Monoclinic Cu8Li5Zn from first principles

Cu8Li5Zn was modelled from Cu4Zn3 (Immm) by replacing 83.3% of the Zn by Li in an ordered pattern.

We optimised the atoms and lattice with plane-wave r2SCAN in our DFT code, keeping the symmetry. We then ran the hybrid HSE06 (our DFT code) on the result. For comparison we relaxed it with PBEsol (our DFT code).

Computing times, on virtual CPUs of a shared AMD EPYC server
Method | k-points | One run
r2SCAN (our DFT code) | 8×8×8 | 2 min on 2 CPUs
r2SCAN (VASP) | 8×8×8 | not given
PBEsol (our DFT code) | 8×8×8 | 2.5 min on 1 CPU
r2SCAN+D3(BJ) (our DFT code) | 8×8×8 | 70 s on 2 CPUs
HSE06 (our DFT code) | 8×8×8 | 75 s on 16 CPUs
One run is the wall time to compute the 14-atom cell from scratch, at fixed geometry with those k-points, plus any analysis of its bands, orbitals and charges, which differs between methods.

HSE06 tends to make a metal's bands too wide and its moments too large, so a GGA is often nearer to measurement. The density of states is a broadened average over interpolated bands, and can be 20% or more from the value at the Fermi level itself.

{"space_group": "C2/m (No. 12)", "abc_angstrom": [4.531, 17.817, 4.533], "angles": [90, 112.64, 90], "sites": [["Cu", "4h", 0, 0.2157, 0.5], ["Cu", "4g", 0, 0.2846, 0], ["Cu", "4h", 0, 0.0708, 0.5], ["Cu", "4g", 0, 0.4293, 0], ["Li", "2a", 0, 0, 0], ["Zn", "2d", 0, 0.5, 0.5], ["Li", "4h", 0, 0.3554, 0.5], ["Li", "4g", 0, 0.1456, 0]]}

Formation energy (eV/atom): r2SCAN gives −0.018, PBEsol gives −0.026
Volume per atom (Å³): r2SCAN gives 12.06, PBEsol gives 11.88
Bulk modulus (GPa): PBEsol gives 84
Density of states within 0.4 eV of E_F (states/eV per atom): r2SCAN gives 0.28, HSE06 gives 0.24, PBEsol gives 0.29
Shear modulus (GPa): PBEsol gives 34
Debye temperature from elasticity (K): PBEsol gives 348

It has no band gap in r2SCAN. It has none in HSE06 either.

At 0 K, PBEsol finds no imaginary vibration at the zone centre. Its r2SCAN energy of mixing from Cu4Zn3 and Cu4Li3 in the Immm structure is −20 meV/atom.